Relaxed structures: Ca3VN3

Films of Ca3VN3 with (001) faces were cut to different thicknesses. Each has the bulk's composition, and bare surfaces. The in-plane lattice was held at the bulk's, and all atoms relaxed.

Ca3VN3 (Cmcm), relaxed in HSE06:
{"group": "Cmcm", "cell": {"a": 8.48, "b": 10.321, "c": 5.049}, "sites": [["Ca", "4c", 0, 0.108, 0.75], ["Ca", "8g", 0.214, 0.3848, 0.75], ["N", "4c", 0, 0.1273, 0.25], ["N", "8g", 0.1918, 0.3756, 0.25], ["V", "4c", 0, 0.3024, 0.25]]}

Ca3VN3 (Cmcm), relaxed in r2SCAN+D3(BJ):
{"group": "Cmcm", "cell": {"a": 8.45, "b": 10.274, "c": 5.024}, "sites": [["Ca", "4c", 0, 0.1084, 0.75], ["Ca", "8g", 0.2137, 0.3846, 0.75], ["N", "4c", 0, 0.1272, 0.25], ["N", "8g", 0.1937, 0.3761, 0.25], ["V", "4c", 0, 0.303, 0.25]]}

The (001) surface of Ca3VN3 (Cmcm), 5.0 Å film, relaxed in HSE06:
14
Lattice="6.679 0.0013 0 -1.2964 6.552 0 0 0 15.509" pbc="T T F"
Ca 5.871 0.665 6.455
N 0.65 2.82 6.528
N 2.743 5.367 6.528
Ca 2.417 1.079 6.586
Ca 4.794 3.973 6.586
V 1.128 4.561 6.586
N -0.265 5.705 6.67
N 5.648 0.848 8.839
V 4.254 1.993 8.923
Ca 0.589 2.58 8.923
Ca 2.966 5.475 8.923
N 2.639 1.186 8.981
N 4.732 3.734 8.981
Ca -0.488 5.888 9.054

The (001) surface of Ca3VN3 (Cmcm), 5.0 Å film, relaxed in PBEsol:
14
Lattice="6.6382 0.0001 0 -1.2897 6.5118 0 0 0 15.509" pbc="T T F"
Ca 5.827 0.666 6.459
Ca 2.405 1.08 6.585
N 0.641 2.785 6.551
Ca 4.757 3.943 6.585
V 1.123 4.53 6.589
N 2.741 5.342 6.551
N -0.268 5.672 6.684
N 5.616 0.839 8.825
V 4.226 1.982 8.92
Ca 0.592 2.569 8.924
Ca 2.943 5.432 8.924
N 2.607 1.17 8.958
N 4.708 3.727 8.958
Ca -0.479 5.846 9.05

The (001) surface of Ca3VN3 (Cmcm), 5.0 Å film, relaxed in r2SCAN:
14
Lattice="6.6867 0.0022 0 -1.297 6.5597 0 0 0 15.509" pbc="T T F"
Ca 5.875 0.669 6.45
N 0.65 2.814 6.538
N 2.756 5.378 6.538
Ca 2.419 1.083 6.579
Ca 4.798 3.979 6.579
V 1.131 4.565 6.579
N -0.267 5.714 6.676
N 5.657 0.848 8.833
V 4.258 1.997 8.93
Ca 0.592 2.583 8.93
Ca 2.971 5.479 8.93
N 2.634 1.184 8.971
N 4.74 3.748 8.971
Ca -0.485 5.893 9.059

The (001) surface of Ca3VN3 (Cmcm), 5.0 Å film, relaxed in r2SCAN+D3(BJ):
14
Lattice="6.651 0.0044 0 -1.2879 6.5251 0 0 0 15.509" pbc="T T F"
Ca 5.843 0.668 6.446
N 0.643 2.791 6.534
N 2.751 5.357 6.534
Ca 2.411 1.079 6.578
Ca 4.773 3.955 6.578
V 1.13 4.539 6.573
N -0.264 5.684 6.677
N 5.627 0.845 8.832
V 4.233 1.99 8.936
Ca 0.59 2.575 8.931
Ca 2.952 5.451 8.931
N 2.613 1.173 8.975
N 4.72 3.739 8.975
Ca -0.48 5.861 9.063

The (001) surface of Ca3VN3 (Cmcm), 7.5 Å film, relaxed in HSE06:
21
Lattice="6.679 0.0013 0 -1.2964 6.552 0 0 0 18.0179" pbc="T T F"
V 1.13 4.559 6.431
Ca 5.885 0.654 6.513
N 0.626 2.807 6.53
N 2.75 5.394 6.53
Ca 2.378 1.074 6.573
Ca 4.791 4.012 6.573
N -0.275 5.713 6.602
N 5.658 0.84 9.009
N 2.658 1.217 9.009
V 4.275 1.976 9.009
Ca 0.622 2.684 9.009
N 4.705 3.71 9.009
Ca 2.871 5.421 9.009
Ca -0.399 5.815 9.009
Ca 2.378 1.074 11.445
Ca 4.791 4.012 11.445
N -0.275 5.713 11.416
Ca 5.885 0.654 11.505
N 0.626 2.807 11.488
N 2.75 5.394 11.488
V 1.13 4.559 11.587

The (001) surface of Ca3VN3 (Cmcm), 7.5 Å film, relaxed in PBEsol:
21
Lattice="6.6382 0.0001 0 -1.2897 6.5118 0 0 0 18.0179" pbc="T T F"
V 1.123 4.53 6.438
Ca 5.833 0.662 6.517
Ca 2.385 1.085 6.582
N 0.627 2.789 6.571
Ca 4.747 3.962 6.582
N 2.735 5.355 6.571
N -0.272 5.676 6.611
N 5.628 0.83 9.009
N 2.619 1.194 9.009
V 4.241 1.969 9.009
Ca 0.621 2.655 9.009
N 4.686 3.711 9.009
Ca 2.865 5.387 9.009
Ca -0.404 5.784 9.009
Ca 2.385 1.085 11.436
N 0.627 2.789 11.447
Ca 4.747 3.962 11.436
N 2.735 5.355 11.447
N -0.272 5.676 11.407
Ca 5.833 0.662 11.501
V 1.123 4.53 11.58

The (001) surface of Ca3VN3 (Cmcm), 7.5 Å film, relaxed in r2SCAN:
21
Lattice="6.6867 0.0022 0 -1.297 6.5597 0 0 0 18.0179" pbc="T T F"
V 1.131 4.565 6.418
Ca 5.883 0.662 6.498
Ca 2.393 1.085 6.566
N 0.634 2.814 6.551
Ca 4.79 4.004 6.566
N 2.752 5.393 6.551
N -0.274 5.72 6.6
N 5.667 0.839 9.009
N 2.649 1.211 9.009
V 4.276 1.982 9.009
Ca 0.623 2.675 9.009
N 4.717 3.728 9.009
Ca 2.887 5.431 9.009
Ca -0.405 5.827 9.009
N -0.274 5.72 11.418
Ca 5.883 0.662 11.52
Ca 2.393 1.085 11.452
N 0.634 2.814 11.467
Ca 4.79 4.004 11.452
N 2.752 5.393 11.467
V 1.131 4.565 11.6

The (001) surface of Ca3VN3 (Cmcm), 7.5 Å film, relaxed in r2SCAN+D3(BJ):
21
Lattice="6.651 0.0044 0 -1.2879 6.5251 0 0 0 18.0179" pbc="T T F"
V 1.129 4.54 6.418
Ca 5.849 0.663 6.499
Ca 2.384 1.081 6.567
N 0.626 2.792 6.552
Ca 4.766 3.981 6.567
N 2.746 5.373 6.552
N -0.272 5.691 6.602
N 5.639 0.835 9.009
N 2.628 1.201 9.009
V 4.251 1.976 9.009
Ca 0.621 2.664 9.009
N 4.696 3.718 9.009
Ca 2.871 5.403 9.009
Ca -0.4 5.796 9.009
N -0.272 5.691 11.416
Ca 5.849 0.663 11.519
Ca 2.384 1.081 11.451
N 0.626 2.792 11.466
Ca 4.766 3.981 11.451
N 2.746 5.373 11.466
V 1.129 4.54 11.6

The (001) surface of Ca3VN3 (Cmcm), 10.0 Å film, relaxed in HSE06:
28
Lattice="6.679 0.0013 0 -1.2964 6.552 0 0 0 20.5269" pbc="T T F"
Ca 5.896 0.644 6.478
N 0.651 2.795 6.525
V 1.145 4.547 6.49
N 2.767 5.372 6.525
Ca 2.4 1.064 6.562
Ca 4.805 3.993 6.562
N -0.257 5.698 6.639
V 4.28 1.972 8.893
N 5.667 0.832 8.97
N 2.669 1.206 9.017
Ca 0.628 2.644 8.988
N 4.718 3.701 9.017
Ca 2.911 5.424 8.988
Ca -0.417 5.829 9.045
Ca 5.799 0.724 11.482
Ca 2.472 1.129 11.539
N 0.664 2.852 11.51
Ca 4.755 3.909 11.539
N 2.714 5.348 11.51
V 1.103 4.581 11.634
N -0.285 5.721 11.557
N 5.64 0.855 13.888
N 2.615 1.182 14.001
V 4.238 2.006 14.037
Ca 0.577 2.561 13.965
N 4.732 3.758 14.001
Ca 2.983 5.489 13.965
Ca -0.513 5.909 14.049

The (001) surface of Ca3VN3 (Cmcm), 10.0 Å film, relaxed in PBEsol:
28
Lattice="6.6382 0.0001 0 -1.2897 6.5118 0 0 0 20.5269" pbc="T T F"
Ca 5.845 0.651 6.494
V 1.133 4.522 6.503
Ca 2.389 1.073 6.581
N 0.64 2.773 6.567
Ca 4.76 3.959 6.581
N 2.753 5.345 6.567
N -0.262 5.667 6.657
V 4.246 1.965 8.908
N 5.633 0.826 8.966
N 2.632 1.186 9.018
Ca 0.624 2.632 9.004
N 4.696 3.699 9.018
Ca 2.888 5.388 9.004
Ca -0.414 5.792 9.052
Ca 5.762 0.719 11.475
Ca 2.46 1.124 11.523
N 0.652 2.813 11.509
Ca 4.724 3.88 11.523
N 2.716 5.325 11.509
V 1.102 4.547 11.619
N -0.285 5.686 11.561
N 5.61 0.844 13.87
Ca 0.588 2.552 13.946
Ca 2.959 5.439 13.946
N 2.596 1.167 13.959
V 4.215 1.99 14.024
N 4.708 3.739 13.959
Ca -0.497 5.86 14.033

The (001) surface of Ca3VN3 (Cmcm), 10.0 Å film, relaxed in r2SCAN:
28
Lattice="6.6867 0.0022 0 -1.297 6.5597 0 0 0 20.5269" pbc="T T F"
Ca 5.895 0.652 6.471
N 0.65 2.797 6.539
V 1.144 4.555 6.482
N 2.772 5.381 6.539
Ca 2.403 1.073 6.558
Ca 4.804 3.996 6.558
N -0.261 5.709 6.64
V 4.281 1.978 8.894
N 5.675 0.833 8.966
N 2.662 1.202 9.013
Ca 0.628 2.646 8.994
N 4.728 3.717 9.013
Ca 2.916 5.432 8.994
Ca -0.417 5.837 9.045
Ca 5.806 0.725 11.481
Ca 2.474 1.13 11.533
N 0.662 2.845 11.514
Ca 4.762 3.916 11.533
N 2.728 5.36 11.514
V 1.109 4.584 11.633
N -0.285 5.728 11.561
N 5.65 0.853 13.887
N 2.618 1.181 13.987
V 4.246 2.007 14.045
Ca 0.585 2.566 13.969
N 4.74 3.765 13.987
Ca 2.987 5.489 13.969
Ca -0.506 5.91 14.056

The (001) surface of Ca3VN3 (Cmcm), 10.0 Å film, relaxed in r2SCAN+D3(BJ):
28
Lattice="6.651 0.0044 0 -1.2879 6.5251 0 0 0 20.5269" pbc="T T F"
Ca 5.862 0.653 6.478
N 0.643 2.776 6.544
V 1.141 4.53 6.482
N 2.765 5.36 6.544
Ca 2.394 1.069 6.562
Ca 4.78 3.973 6.562
N -0.258 5.679 6.648
V 4.256 1.972 8.9
N 5.646 0.83 8.967
N 2.64 1.192 9.02
Ca 0.625 2.635 8.998
N 4.707 3.708 9.02
Ca 2.9 5.404 8.998
Ca -0.412 5.806 9.049
Ca 5.775 0.724 11.478
Ca 2.463 1.125 11.529
N 0.657 2.822 11.507
Ca 4.738 3.894 11.529
N 2.723 5.337 11.507
V 1.107 4.558 11.627
N -0.283 5.7 11.56
N 5.621 0.85 13.879
N 2.598 1.17 13.983
V 4.222 2 14.045
Ca 0.583 2.556 13.965
N 4.721 3.754 13.983
Ca 2.969 5.461 13.965
Ca -0.498 5.877 14.049

The (001) surface of Ca3VN3 (Cmcm), 12.5 Å film, relaxed in HSE06:
35
Lattice="6.679 0.0013 0 -1.2964 6.552 0 0 0 23.0359" pbc="T T F"
V 1.133 4.556 6.446
Ca 5.887 0.652 6.475
N 0.635 2.803 6.515
N 2.756 5.386 6.515
Ca 2.386 1.071 6.559
Ca 4.796 4.004 6.559
N -0.27 5.709 6.618
V 4.272 1.979 8.928
N 5.657 0.841 8.988
N 2.659 1.215 9.007
Ca 0.618 2.661 8.976
N 4.707 3.709 9.007
Ca 2.893 5.43 8.976
Ca -0.422 5.834 9.02
Ca 5.82 0.707 11.518
Ca 2.439 1.122 11.518
N 0.657 2.836 11.518
Ca 4.755 3.943 11.518
V 1.112 4.573 11.518
N 2.728 5.358 11.518
N -0.288 5.724 11.518
N 5.657 0.841 14.047
N 2.659 1.215 14.029
N 4.707 3.709 14.029
Ca -0.422 5.834 14.016
V 4.272 1.979 14.108
Ca 0.618 2.661 14.06
Ca 2.893 5.43 14.06
N -0.27 5.709 16.418
Ca 2.386 1.071 16.477
N 0.635 2.803 16.521
Ca 4.796 4.004 16.477
N 2.756 5.386 16.521
Ca 5.887 0.652 16.561
V 1.133 4.556 16.59

The (001) surface of Ca3VN3 (Cmcm), 12.5 Å film, relaxed in PBEsol:
35
Lattice="6.6382 0.0001 0 -1.2897 6.5118 0 0 0 23.0359" pbc="T T F"
Ca 5.837 0.658 6.503
V 1.125 4.528 6.465
Ca 2.383 1.079 6.582
N 0.628 2.782 6.568
Ca 4.753 3.965 6.582
N 2.742 5.355 6.568
N -0.271 5.675 6.639
N 5.626 0.832 8.994
N 2.623 1.193 9.019
V 4.24 1.97 8.951
Ca 0.62 2.644 8.999
N 4.687 3.707 9.019
Ca 2.876 5.39 8.999
Ca -0.416 5.794 9.032
Ca 5.781 0.704 11.518
Ca 2.436 1.118 11.518
N 0.647 2.802 11.518
Ca 4.726 3.905 11.518
V 1.111 4.54 11.518
N 2.726 5.332 11.518
N -0.284 5.686 11.518
N 5.626 0.832 14.042
N 2.623 1.193 14.017
Ca 0.62 2.644 14.037
N 4.687 3.707 14.017
Ca 2.876 5.39 14.037
Ca -0.416 5.794 14.004
V 4.24 1.97 14.085
N -0.271 5.675 16.397
Ca 5.837 0.658 16.533
Ca 2.383 1.079 16.453
N 0.628 2.782 16.468
Ca 4.753 3.965 16.453
N 2.742 5.355 16.468
V 1.125 4.528 16.571

The (001) surface of Ca3VN3 (Cmcm), 12.5 Å film, relaxed in r2SCAN:
35
Lattice="6.6867 0.0022 0 -1.297 6.5597 0 0 0 23.0359" pbc="T T F"
V 1.134 4.563 6.431
Ca 5.888 0.658 6.467
Ca 2.393 1.078 6.549
N 0.637 2.805 6.529
Ca 4.797 4.005 6.549
N 2.761 5.392 6.529
N -0.272 5.717 6.614
V 4.274 1.984 8.928
N 5.666 0.841 8.982
N 2.652 1.21 9.005
Ca 0.621 2.661 8.979
N 4.718 3.726 9.005
Ca 2.9 5.436 8.979
Ca -0.42 5.839 9.017
Ca 5.826 0.709 11.518
Ca 2.445 1.123 11.518
N 0.656 2.831 11.518
Ca 4.763 3.945 11.518
V 1.117 4.577 11.518
N 2.74 5.368 11.518
N -0.288 5.731 11.518
N 2.652 1.21 14.031
N 4.718 3.726 14.031
Ca -0.42 5.839 14.018
N 5.666 0.841 14.054
V 4.274 1.984 14.108
Ca 0.621 2.661 14.056
Ca 2.9 5.436 14.056
N -0.272 5.717 16.421
Ca 2.393 1.078 16.487
N 0.637 2.805 16.507
Ca 4.797 4.005 16.487
N 2.761 5.392 16.507
Ca 5.888 0.658 16.569
V 1.134 4.563 16.605

The (001) surface of Ca3VN3 (Cmcm), 12.5 Å film, relaxed in r2SCAN+D3(BJ):
35
Lattice="6.651 0.0044 0 -1.2879 6.5251 0 0 0 23.0359" pbc="T T F"
V 1.132 4.538 6.441
Ca 5.854 0.659 6.479
N 0.629 2.784 6.542
N 2.754 5.372 6.542
Ca 2.384 1.075 6.561
Ca 4.771 3.982 6.561
N -0.269 5.688 6.628
V 4.249 1.977 8.94
N 5.638 0.837 8.993
N 2.631 1.2 9.016
Ca 0.619 2.649 8.99
N 4.697 3.715 9.016
Ca 2.885 5.408 8.99
Ca -0.415 5.808 9.027
Ca 5.794 0.708 11.518
Ca 2.437 1.118 11.518
N 0.651 2.809 11.518
Ca 4.74 3.922 11.518
V 1.116 4.551 11.518
N 2.734 5.345 11.518
N -0.284 5.701 11.518
N 5.638 0.837 14.043
N 2.631 1.2 14.02
Ca 0.619 2.649 14.046
N 4.697 3.715 14.02
Ca 2.885 5.408 14.046
Ca -0.415 5.808 14.009
V 4.249 1.977 14.096
N -0.269 5.688 16.408
Ca 2.384 1.075 16.475
N 0.629 2.784 16.494
Ca 4.771 3.982 16.475
N 2.754 5.372 16.494
Ca 5.854 0.659 16.557
V 1.132 4.538 16.595
